Relaxed structures: Pb2ZrTiO6

In Pb2ZrTiO6, every Zr atom was replaced by Sn or Hf. Each began in the structure of Pb2ZrTiO6, and the atoms and the lattice relaxed within its symmetry.

Pb2ZrTiO6 (Fm-3m), unstable to distortion according to a learned potential, relaxed in r2SCAN (VASP):
{"group": "Fm-3m", "cell": {"a": 8.093}, "sites": [["O", "24e", 0, 0, 0.2424], ["Pb", "8c", 0.25, 0.25, 0.25], ["Ti", "4a", 0, 0, 0], ["Zr", "4b", 0, 0, 0.5]]}

Pb2ZrTiO6 (Fm-3m), unstable to distortion according to a learned potential, relaxed in LDA (GPAW):
{"group": "Fm-3m", "cell": {"a": 7.973}, "sites": [["O", "24e", 0, 0, 0.2429], ["Pb", "8c", 0.25, 0.25, 0.25], ["Ti", "4a", 0, 0, 0], ["Zr", "4b", 0, 0, 0.5]]}

Pb2ZrTiO6 (Fm-3m), unstable to distortion according to a learned potential, relaxed in r2SCAN+rVV10 (VASP):
{"group": "Fm-3m", "cell": {"a": 8.054}, "sites": [["O", "24e", 0, 0, 0.2424], ["Pb", "8c", 0.25, 0.25, 0.25], ["Ti", "4a", 0, 0, 0], ["Zr", "4b", 0, 0, 0.5]]}

Pb2SnTiO6 (Fm-3m), unstable to distortion according to a learned potential, relaxed in r2SCAN (VASP):
{"group": "Fm-3m", "cell": {"a": 8.021}, "sites": [["O", "24e", 0, 0, 0.2444], ["Pb", "8c", 0.25, 0.25, 0.25], ["Sn", "4b", 0, 0, 0.5], ["Ti", "4a", 0, 0, 0]]}

Pb2SnTiO6 (Fm-3m), unstable to distortion according to a learned potential, relaxed in LDA (GPAW):
{"group": "Fm-3m", "cell": {"a": 7.911}, "sites": [["O", "24e", 0, 0, 0.2445], ["Pb", "8c", 0.25, 0.25, 0.25], ["Sn", "4b", 0, 0, 0.5], ["Ti", "4a", 0, 0, 0]]}

Pb2SnTiO6 (Fm-3m), unstable to distortion according to a learned potential, relaxed in r2SCAN+rVV10 (VASP):
{"group": "Fm-3m", "cell": {"a": 7.977}, "sites": [["O", "24e", 0, 0, 0.2445], ["Pb", "8c", 0.25, 0.25, 0.25], ["Sn", "4b", 0, 0, 0.5], ["Ti", "4a", 0, 0, 0]]}

Pb2HfTiO6 (Fm-3m), unstable to distortion according to a learned potential, relaxed in LDA (GPAW):
{"group": "Fm-3m", "cell": {"a": 7.963}, "sites": [["Hf", "4b", 0, 0, 0.5], ["O", "24e", 0, 0, 0.2432], ["Pb", "8c", 0.25, 0.25, 0.25], ["Ti", "4a", 0, 0, 0]]}

Pb2HfTiO6 (Fm-3m), unstable to distortion according to a learned potential, relaxed in r2SCAN+rVV10 (VASP):
{"group": "Fm-3m", "cell": {"a": 8.014}, "sites": [["Hf", "4b", 0, 0, 0.5], ["O", "24e", 0, 0, 0.2439], ["Pb", "8c", 0.25, 0.25, 0.25], ["Ti", "4a", 0, 0, 0]]}
